Trigonal InGa5Al2Te8 from first principles

This crystal was derived from InGa5Al2Se8 (P3m1; itself made from GaSe by substitution) by replacing Se by Te.

We optimised the atoms and lattice with plane-wave PBE+D3(BJ) in VASP, keeping the symmetry. We then ran the hybrid PBE0@PBE (GPAW) on the result. For comparison we relaxed it with the machine-learned potential PET-OMAD-S+D3(BJ).

Computing times, on virtual CPUs of a shared server
Method | k-points | One run
PBE+D3(BJ) (VASP) | 7×7×1 | not given
r2SCAN+D3(BJ) (VASP) | 7×7×1 | not given
PBE0@PBE (GPAW) | 4×4×1 | 2 min on 4 CPUs
PET-OMAD-S+D3(BJ) | n/a | 1 s on 1 CPU
One run is the wall time to compute the 16-atom cell from scratch, at fixed geometry with those k-points, plus any analysis of its bands, orbitals and charges, which differs between methods.

Spin-orbit coupling is left out of the properties listed below, though the crystal holds Te.

The crystal is trigonal (P3m1). Its primitive cell in POSCAR format:
InGa5Al2Te8
1.0
-2.0505 3.5515 0
-2.0505 -3.5515 0
0 0 33.6837
Al Ga Te In
2 5 8 1
Direct
0.3333 0.6667 0.5351
0.6667 0.3333 0.2861
0.6667 0.3333 0.2125
0.3333 0.6667 0.0399
0 0 0.7933
0.3333 0.6667 0.9674
0.3333 0.6667 0.4616
0.3333 0.6667 0.6706
0 0 0.9296
0 0 0.0776
0.3333 0.6667 0.3235
0.3333 0.6667 0.1746
0.6667 0.3333 0.5726
0.3333 0.6667 0.8312
0.6667 0.3333 0.4236
0 0 0.7157

Method | Band gap (eV) | Formation energy (eV/atom) | Volume per atom (Å³) | Bulk modulus (GPa)
PBE+D3(BJ) | 0.20 | −0.290 | 30.66 | n/a
PBE0@PBE | 1.28 | n/a | n/a | n/a
PET-OMAD-S+D3(BJ) | n/a | −0.237 | 28.64 | 34

At 0 K, PET-OMAD-S+D3(BJ) finds no imaginary vibration in a supercell of 64 atoms.